Relaxed structures: MnSe

In MnSe, one Se atom in 12 (site 1 of 2) was replaced by S, As or Sb. All runs used one cell of 24 atoms, in which the atoms and the lattice relaxed.

S substituting for Se (site 1 of 2) in MnSe (R-3m), 1 in 12, spin-polarized, not the ground state, relaxed in PBEsol:
{"group": "R-3m", "cell": {"a": 7.399, "c": 26.186}, "sites": [["Mn", "3b", 0, 0, 0.5], ["Mn", "6c", 0, 0, 0.3902], ["Mn", "9d", 0, 0.5, 0.5], ["Mn", "18h", 0.0132, 0.5066, 0.612], ["S", "3a", 0, 0, 0], ["Se", "6c", 0, 0, 0.2233], ["Se", "9e", 0, 0.5, 0], ["Se", "18h", 0.0006, 0.5003, 0.7783]]}

As substituting for Se (site 1 of 2) in MnSe (R-3m), 1 in 12, spin-polarized, not the ground state, relaxed in PBEsol:
{"group": "R-3m", "cell": {"a": 7.42, "c": 26.167}, "sites": [["As", "3a", 0, 0, 0], ["Mn", "3b", 0, 0, 0.5], ["Mn", "6c", 0, 0, 0.3901], ["Mn", "9d", 0, 0.5, 0.5], ["Mn", "18h", 0.0072, 0.5036, 0.611], ["Se", "6c", 0, 0, 0.2228], ["Se", "9e", 0, 0.5, 0], ["Se", "18h", 0, 0.5, 0.2221]]}

Sb substituting for Se (site 1 of 2) in MnSe (R-3m), 1 in 12, spin-polarized, not the ground state, relaxed in PBEsol:
{"group": "R-3m", "cell": {"a": 7.484, "c": 26.422}, "sites": [["Mn", "3b", 0, 0, 0.5], ["Mn", "6c", 0, 0, 0.3899], ["Mn", "9d", 0, 0.5, 0.5], ["Mn", "18h", 0.0116, 0.5058, 0.3917], ["Sb", "3a", 0, 0, 0], ["Se", "6c", 0, 0, 0.2194], ["Se", "9e", 0, 0.5, 0], ["Se", "18h", 0.0004, 0.5002, 0.2225]]}
